Relaxed structures: TiCu5

A uniaxial stress strained TiCu5 along [110]. Positive strain is tensile. The atoms and the rest of the lattice relaxed, so that the only stress is the imposed one.

TiCu5 (F-43m), relaxed in PBEsol (our DFT code):
{"group": "F-43m", "cell": {"a": 6.665}, "sites": [["Cu", "4d", 0.25, 0.25, 0.75], ["Cu", "16e", 0.1247, 0.1247, 0.3753], ["Ti", "4a", 0, 0, 0]]}

TiCu5 (F-43m), relaxed in BEEF-vdW (VASP):
{"group": "F-43m", "cell": {"a": 6.827}, "sites": [["Cu", "4d", 0.25, 0.25, 0.75], ["Cu", "16e", 0.1247, 0.1247, 0.3753], ["Ti", "4a", 0, 0, 0]]}

TiCu5 (F-43m), relaxed in r2SCAN+D3(BJ) (our DFT code):
{"group": "F-43m", "cell": {"a": 6.642}, "sites": [["Cu", "4d", 0.25, 0.25, 0.75], ["Cu", "16e", 0.1246, 0.1246, 0.3754], ["Ti", "4a", 0, 0, 0]]}

TiCu5 (F-43m), relaxed in HISS (our DFT code):
{"group": "F-43m", "cell": {"a": 6.741}, "sites": [["Cu", "4c", 0.25, 0.25, 0.25], ["Cu", "16e", 0.1247, 0.1247, 0.6247], ["Ti", "4a", 0, 0, 0]]}

TiCu5 (F-43m), relaxed in HSE06 (our DFT code):
{"group": "F-43m", "cell": {"a": 6.757}, "sites": [["Cu", "4d", 0.25, 0.25, 0.75], ["Cu", "16e", 0.1247, 0.1247, 0.3753], ["Ti", "4a", 0, 0, 0]]}

TiCu5 (F-43m), +0.5% uniaxial strain along [110], relaxed in r2SCAN (our DFT code):
{"group": "Imm2", "cell": {"a": 4.728, "b": 4.756, "c": 6.68}, "sites": [["Cu", "2b", 0, 0.5, 0.75], ["Cu", "4c", 0.2494, 0, 0.6245], ["Cu", "4d", 0, 0.2494, 0.3753], ["Ti", "2a", 0, 0, 0.0003]]}

TiCu5 (F-43m), +0.5% uniaxial strain along [110], relaxed in PBEsol (our DFT code):
{"group": "Imm2", "cell": {"a": 4.708, "b": 4.736, "c": 6.651}, "sites": [["Cu", "2b", 0, 0.5, 0.75], ["Cu", "4c", 0.2495, 0, 0.6245], ["Cu", "4d", 0, 0.2494, 0.3753], ["Ti", "2a", 0, 0, 0.0003]]}

TiCu5 (F-43m), +0.5% uniaxial strain along [110], relaxed in BEEF-vdW (VASP):
{"group": "Imm2", "cell": {"a": 4.823, "b": 4.852, "c": 6.813}, "sites": [["Cu", "2b", 0, 0.5, 0.75], ["Cu", "4c", 0.2495, 0, 0.6246], ["Cu", "4d", 0, 0.2495, 0.3753], ["Ti", "2a", 0, 0, 0.0003]]}

TiCu5 (F-43m), +0.5% uniaxial strain along [110], relaxed in r2SCAN+D3(BJ) (our DFT code):
{"group": "Imm2", "cell": {"a": 4.692, "b": 4.72, "c": 6.629}, "sites": [["Cu", "2b", 0, 0.5, 0.25], ["Cu", "4c", 0.2494, 0, 0.3755], ["Cu", "4d", 0, 0.2494, 0.6247], ["Ti", "2a", 0, 0, 0.9997]]}

TiCu5 (F-43m), +0.5% uniaxial strain along [110], relaxed in HISS (our DFT code):
{"group": "Imm2", "cell": {"a": 4.762, "b": 4.79, "c": 6.728}, "sites": [["Cu", "2b", 0, 0.5, 0.7499], ["Cu", "4c", 0.2494, 0, 0.6246], ["Cu", "4d", 0, 0.2494, 0.3753], ["Ti", "2a", 0, 0, 0.0003]]}

TiCu5 (F-43m), +0.5% uniaxial strain along [110], relaxed in HSE06 (our DFT code):
{"group": "Imm2", "cell": {"a": 4.774, "b": 4.802, "c": 6.745}, "sites": [["Cu", "2b", 0, 0.5, 0.7499], ["Cu", "4c", 0.2494, 0, 0.6246], ["Cu", "4d", 0, 0.2494, 0.3753], ["Ti", "2a", 0, 0, 0.0003]]}

TiCu5 (F-43m), +1% uniaxial strain along [110], relaxed in r2SCAN (our DFT code):
{"group": "Imm2", "cell": {"a": 4.724, "b": 4.78, "c": 6.666}, "sites": [["Cu", "2b", 0, 0.5, 0.7501], ["Cu", "4c", 0.2495, 0, 0.6244], ["Cu", "4d", 0, 0.2494, 0.3753], ["Ti", "2a", 0, 0, 0.0006]]}

TiCu5 (F-43m), +1% uniaxial strain along [110], relaxed in PBEsol (our DFT code):
{"group": "Imm2", "cell": {"a": 4.704, "b": 4.76, "c": 6.638}, "sites": [["Cu", "2b", 0, 0.5, 0.7501], ["Cu", "4c", 0.2495, 0, 0.6244], ["Cu", "4d", 0, 0.2495, 0.3753], ["Ti", "2a", 0, 0, 0.0006]]}

TiCu5 (F-43m), +1% uniaxial strain along [110], relaxed in BEEF-vdW (VASP):
{"group": "Imm2", "cell": {"a": 4.819, "b": 4.876, "c": 6.8}, "sites": [["Cu", "2b", 0, 0.5, 0.7499], ["Cu", "4c", 0.2496, 0, 0.6245], ["Cu", "4d", 0, 0.2496, 0.3753], ["Ti", "2a", 0, 0, 0.0006]]}

TiCu5 (F-43m), +1% uniaxial strain along [110], relaxed in r2SCAN+D3(BJ) (our DFT code):
{"group": "Imm2", "cell": {"a": 4.688, "b": 4.744, "c": 6.616}, "sites": [["Cu", "2b", 0, 0.5, 0.75], ["Cu", "4c", 0.2495, 0, 0.6243], ["Cu", "4d", 0, 0.2494, 0.3753], ["Ti", "2a", 0, 0, 0.0006]]}

TiCu5 (F-43m), +1% uniaxial strain along [110], relaxed in HISS (our DFT code):
{"group": "Imm2", "cell": {"a": 4.758, "b": 4.814, "c": 6.716}, "sites": [["Cu", "2b", 0, 0.5, 0.7498], ["Cu", "4c", 0.2494, 0, 0.6245], ["Cu", "4d", 0, 0.2494, 0.3753], ["Ti", "2a", 0, 0, 0.0006]]}

TiCu5 (F-43m), +1% uniaxial strain along [110], relaxed in HSE06 (our DFT code):
{"group": "Imm2", "cell": {"a": 4.77, "b": 4.826, "c": 6.732}, "sites": [["Cu", "2b", 0, 0.5, 0.7499], ["Cu", "4c", 0.2495, 0, 0.6245], ["Cu", "4d", 0, 0.2494, 0.3753], ["Ti", "2a", 0, 0, 0.0006]]}

TiCu5 (F-43m), +1.5% uniaxial strain along [110], relaxed in r2SCAN (our DFT code):
{"group": "Imm2", "cell": {"a": 4.72, "b": 4.804, "c": 6.653}, "sites": [["Cu", "2b", 0, 0.5, 0.7501], ["Cu", "4c", 0.2496, 0, 0.6242], ["Cu", "4d", 0, 0.2495, 0.3753], ["Ti", "2a", 0, 0, 0.0009]]}

TiCu5 (F-43m), +1.5% uniaxial strain along [110], relaxed in PBEsol (our DFT code):
{"group": "Imm2", "cell": {"a": 4.7, "b": 4.783, "c": 6.625}, "sites": [["Cu", "2b", 0, 0.5, 0.7501], ["Cu", "4c", 0.2496, 0, 0.6242], ["Cu", "4d", 0, 0.2495, 0.3753], ["Ti", "2a", 0, 0, 0.0008]]}

TiCu5 (F-43m), +1.5% uniaxial strain along [110], relaxed in BEEF-vdW (VASP):
{"group": "Imm2", "cell": {"a": 4.815, "b": 4.9, "c": 6.787}, "sites": [["Cu", "2b", 0, 0.5, 0.7499], ["Cu", "4c", 0.2497, 0, 0.6243], ["Cu", "4d", 0, 0.2496, 0.3753], ["Ti", "2a", 0, 0, 0.0009]]}

TiCu5 (F-43m), +1.5% uniaxial strain along [110], relaxed in r2SCAN+D3(BJ) (our DFT code):
{"group": "Imm2", "cell": {"a": 4.683, "b": 4.767, "c": 6.603}, "sites": [["Cu", "2b", 0, 0.5, 0.7501], ["Cu", "4c", 0.2495, 0, 0.6242], ["Cu", "4d", 0, 0.2495, 0.3753], ["Ti", "2a", 0, 0, 0.0009]]}

TiCu5 (F-43m), +1.5% uniaxial strain along [110], relaxed in HISS (our DFT code):
{"group": "Imm2", "cell": {"a": 4.754, "b": 4.838, "c": 6.703}, "sites": [["Cu", "2b", 0, 0.5, 0.7497], ["Cu", "4c", 0.2495, 0, 0.6244], ["Cu", "4d", 0, 0.2494, 0.3753], ["Ti", "2a", 0, 0, 0.0009]]}

TiCu5 (F-43m), +1.5% uniaxial strain along [110], relaxed in HSE06 (our DFT code):
{"group": "Imm2", "cell": {"a": 4.766, "b": 4.85, "c": 6.719}, "sites": [["Cu", "2b", 0, 0.5, 0.2502], ["Cu", "4c", 0.2495, 0, 0.3757], ["Cu", "4d", 0, 0.2495, 0.6247], ["Ti", "2a", 0, 0, 0.9991]]}

TiCu5 (F-43m), +1.5% uniaxial strain along [110], other dimensions held, relaxed in r2SCAN (our DFT code):
{"group": "Imm2", "cell": {"a": 4.733, "b": 4.804, "c": 6.693}, "sites": [["Cu", "2b", 0, 0.5, 0.2499], ["Cu", "4c", 0.2495, 0, 0.3757], ["Cu", "4d", 0, 0.2494, 0.6247], ["Ti", "2a", 0, 0, 0.9992]]}

TiCu5 (F-43m), +1.5% uniaxial strain along [110], other dimensions held, relaxed in PBEsol (our DFT code):
{"group": "Imm2", "cell": {"a": 4.713, "b": 4.783, "c": 6.665}, "sites": [["Cu", "2b", 0, 0.5, 0.7501], ["Cu", "4c", 0.2495, 0, 0.6243], ["Cu", "4d", 0, 0.2495, 0.3752], ["Ti", "2a", 0, 0, 0.0007]]}

TiCu5 (F-43m), +1.5% uniaxial strain along [110], other dimensions held, relaxed in BEEF-vdW (VASP):
{"group": "Imm2", "cell": {"a": 4.827, "b": 4.9, "c": 6.827}, "sites": [["Cu", "2b", 0, 0.5, 0.7496], ["Cu", "4c", 0.2497, 0, 0.6245], ["Cu", "4d", 0, 0.2496, 0.3752], ["Ti", "2a", 0, 0, 0.0009]]}

TiCu5 (F-43m), +1.5% uniaxial strain along [110], other dimensions held, relaxed in r2SCAN+D3(BJ) (our DFT code):
{"group": "Imm2", "cell": {"a": 4.697, "b": 4.767, "c": 6.642}, "sites": [["Cu", "2b", 0, 0.5, 0.7501], ["Cu", "4c", 0.2495, 0, 0.6243], ["Cu", "4d", 0, 0.2494, 0.3753], ["Ti", "2a", 0, 0, 0.0008]]}

TiCu5 (F-43m), +1.5% uniaxial strain along [110], other dimensions held, relaxed in HISS (our DFT code):
{"group": "Imm2", "cell": {"a": 4.767, "b": 4.838, "c": 6.741}, "sites": [["Cu", "2b", 0, 0.5, 0.7498], ["Cu", "4c", 0.2494, 0, 0.6244], ["Cu", "4d", 0, 0.2494, 0.3753], ["Ti", "2a", 0, 0, 0.0008]]}

TiCu5 (F-43m), +1.5% uniaxial strain along [110], other dimensions held, relaxed in HSE06 (our DFT code):
{"group": "Imm2", "cell": {"a": 4.778, "b": 4.85, "c": 6.757}, "sites": [["Cu", "2b", 0, 0.5, 0.2501], ["Cu", "4c", 0.2495, 0, 0.3756], ["Cu", "4d", 0, 0.2494, 0.6247], ["Ti", "2a", 0, 0, 0.9992]]}
